Relaxed structures: InP

In InP, a fraction x of the In atoms was replaced by Al. Every composition used one cell of 8 atoms with 4 of these sites, and the atoms and the lattice relaxed.

InP (Cmc21), relaxed in r2SCAN (VASP):
{"group": "Cmc2_1", "cell": {"a": 4.17, "b": 7.216, "c": 6.843}, "sites": [["In", "4a", 0, 0.3334, 0.0002], ["P", "4a", 0, 0.3332, 0.6257]]}

InP (Cmc21), relaxed in PBEsol (Quantum ESPRESSO):
{"group": "Cmc2_1", "cell": {"a": 4.148, "b": 7.176, "c": 6.804}, "sites": [["In", "4a", 0, 0.1666, 0.5003], ["P", "4a", 0, 0.1669, 0.1256]]}

InP (Cmc21), relaxed in LDA (ABINIT):
{"group": "Cmc2_1", "cell": {"a": 4.111, "b": 7.111, "c": 6.748}, "sites": [["In", "4a", 0, 0.3334, 0.4999], ["P", "4a", 0, 0.3331, 0.8742]]}

AlIn3P4 (Cm), relaxed in r2SCAN (VASP):
{"group": "Cm", "cell": {"a": 15.178, "b": 4.087, "c": 7.078, "beta": 117.67}, "sites": [["Al", "2a", 0.0003, 0.5, 0.1648], ["In", "2a", 0.0005, 0, 0.6694], ["In", "2a", 0.2456, 0, 0.5798], ["In", "2a", 0.2533, 0.5, 0.0858], ["P", "2a", 0.0548, 0, 0.3738], ["P", "2a", 0.0631, 0.5, 0.9112], ["P", "2a", 0.3123, 0.5, 0.4815], ["P", "2a", 0.3219, 0, 0.9855]]}

AlInP2 (Cm), relaxed in r2SCAN (VASP):
{"group": "Cm", "cell": {"a": 14.886, "b": 4.007, "c": 6.947, "beta": 117.67}, "sites": [["Al", "2a", 0.0029, 0.5, 0.8385], ["Al", "2a", 0.2466, 0, 0.9121], ["In", "2a", 0.2538, 0.5, 0.4213], ["In", "2a", 0.4966, 0.5, 0.3273], ["P", "2a", 0.1859, 0.5, 0.0078], ["P", "2a", 0.1878, 0, 0.5341], ["P", "2a", 0.4283, 0, 0.0777], ["P", "2a", 0.4462, 0.5, 0.6294]]}

AlInP2 (Cm), relaxed in LDA (ABINIT):
{"group": "Cm", "cell": {"a": 14.729, "b": 3.966, "c": 6.86, "beta": 117.72}, "sites": [["Al", "2a", 0.0029, 0.5, 0.8384], ["Al", "2a", 0.2465, 0, 0.913], ["In", "2a", 0.254, 0.5, 0.4216], ["In", "2a", 0.4967, 0.5, 0.3269], ["P", "2a", 0.186, 0.5, 0.0086], ["P", "2a", 0.1877, 0, 0.5331], ["P", "2a", 0.4284, 0, 0.0783], ["P", "2a", 0.446, 0.5, 0.6283]]}

AlP (Cmc21), relaxed in r2SCAN (VASP):
{"group": "Cmc2_1", "cell": {"a": 3.864, "b": 6.687, "c": 6.345}, "sites": [["Al", "4a", 0, 0.3334, 0.4997], ["P", "4a", 0, 0.3332, 0.8744]]}

AlP (Cmc21), relaxed in LDA (ABINIT):
{"group": "Cmc2_1", "cell": {"a": 3.832, "b": 6.63, "c": 6.29}, "sites": [["Al", "4a", 0, 0.3334, 0.0003], ["P", "4a", 0, 0.3331, 0.6256]]}
